Relaxed structures: CdZnTe2

One point defect at a time was put into CdZnTe2: Te vacancy (next to 1 Cd and 3 Zn); Te interstitial; O interstitial. The perfect cell has 36 atoms. Its lattice was held, and the atoms relaxed.

A neutral Te vacancy (next to 1 Cd and 3 Zn) in CdZnTe2 (P3m1), 36-atom cell, relaxed in PBE (VASP):
35
Lattice="6.769 -3.9081 -7.4624 0 -7.8162 7.4624 -6.769 -3.9081 -7.4624" pbc="T T T"
Cd 0.06 -10.33 -11.336
Cd -2.146 -6.504 -11.337
Cd 2.795 -6.23 -9.869
Te -0.074 -10.512 -8.389
Te -2.371 -6.53 -8.388
Zn 4.378 -5.294 -7.821
Zn -2.273 -9.127 -7.486
Zn 0.009 -13.091 -7.332
Zn 2.227 -9.781 -7.324
Zn -4.559 -5.164 -7.332
Zn -0.589 -4.902 -7.321
Te 4.495 -5.22 -5.049
Te 2.227 -9.16 -4.789
Te -2.265 -9.124 -4.825
Te -0.05 -5.213 -4.787
Te 0.308 -13.208 -4.648
Te -4.515 -4.853 -4.642
Cd -0.065 -10.576 -3.806
Cd 4.575 -10.442 -3.778
Cd -2.42 -6.494 -3.803
Cd 2.321 -6.475 -3.826
Cd 0.014 -2.537 -3.777
Cd -4.526 -10.428 -3.715
Te 2.256 -6.514 -0.951
Te -4.513 -10.419 -0.859
Te -0.015 -10.367 -0.912
Te 4.545 -10.402 -0.898
Te -2.216 -6.552 -0.91
Te 0.04 -2.586 -0.896
Zn 2.311 -9.11 -0.064
Zn 0.037 -5.167 -0.063
Zn -2.262 -9.122 0.01
Te 2.309 -9.11 2.606
Te 0.033 -5.169 2.607
Te -2.334 -9.163 2.682

A neutral Te interstitial in CdZnTe2 (P3m1), 36-atom cell, relaxed in PBE (VASP):
37
Lattice="6.769 -3.9081 -7.4624 0 -7.8162 7.4624 -6.769 -3.9081 -7.4624" pbc="T T T"
Cd 2.258 -6.52 -11.168
Cd -2.259 -6.488 -11.142
Cd 0.059 -10.406 -11.044
Te -2.239 -6.483 -8.281
Te 2.265 -6.533 -8.318
Te -0.161 -10.453 -8.216
Zn 0.067 -5.14 -7.608
Zn -0.12 -13.093 -7.418
Zn -2.23 -9.02 -7.386
Zn -4.548 -5.317 -7.418
Zn 4.483 -5.2 -7.445
Zn 2.017 -9.011 -7.298
Te 0.26 -5.066 -4.965
Te -4.467 -5.227 -4.75
Te 4.617 -5.177 -4.777
Te 0.005 -12.989 -4.749
Te -2.289 -9.061 -4.746
Te 2.195 -9.026 -4.671
Cd -2.009 -6.351 -4.014
Cd 4.461 -10.401 -3.732
Cd 0.058 -2.569 -3.688
Cd -4.535 -10.376 -3.636
Cd -0.06 -10.377 -3.648
Cd 2.36 -6.411 -3.621
Te -0.827 -6.792 -1.413
Te -3.562 -7.107 -1.047
Te 4.421 -10.446 -0.855
Te -4.715 -10.636 -0.807
Te -0.112 -10.391 -0.815
Te 2.439 -6.481 -0.78
Te -0.021 -2.554 -0.838
Zn 2.194 -9.113 -0.002
Zn -2.545 -9.344 0.107
Zn 0.251 -5.003 0.112
Te -2.243 -9.121 2.722
Te 2.286 -9.049 2.675
Te -0.014 -5.168 2.73

A neutral O interstitial in CdZnTe2 (P3m1), 36-atom cell, relaxed in PBE (VASP):
37
Lattice="6.769 -3.9081 -7.4624 0 -7.8162 7.4624 -6.769 -3.9081 -7.4624" pbc="T T T"
Cd -2.332 -6.431 -11.168
Cd -0.065 -10.289 -11.108
Cd 2.209 -6.495 -11.143
Te 0.106 -10.436 -8.28
Te -2.281 -6.51 -8.31
Te 2.228 -6.5 -8.286
Zn 0.056 -13.063 -7.475
Zn -2.055 -9.097 -7.475
Zn 2.281 -9.097 -7.454
Zn -4.551 -5.187 -7.498
Zn -0.039 -5.199 -7.482
Zn 4.495 -5.229 -7.456
Te -0.039 -13.007 -4.796
Te -2.337 -9.087 -4.821
Te 2.158 -9.091 -4.779
Te -4.573 -5.172 -4.817
Te -0.082 -5.162 -4.789
Te 4.442 -5.137 -4.781
Cd -4.703 -10.31 -3.882
Cd 2.171 -6.461 -3.758
Cd -0.106 -10.401 -3.705
Cd -2.336 -6.489 -3.716
Cd -0.076 -2.545 -3.711
Cd 4.361 -10.434 -3.64
Te -4.514 -10.428 -0.945
Te 2.681 -6.754 -0.924
Te -2.309 -6.507 -0.862
Te -0.051 -2.558 -0.861
Te 4.559 -10.489 -0.813
Te -0.026 -10.416 -0.847
Zn 2.31 -9.29 -0.007
Zn -2.305 -9.115 -0.034
Zn -0.278 -5.054 0.121
O 1.411 -5.934 0.285
Te -2.333 -9.087 2.646
Te 2.178 -9.066 2.648
Te -0.257 -5.067 2.803
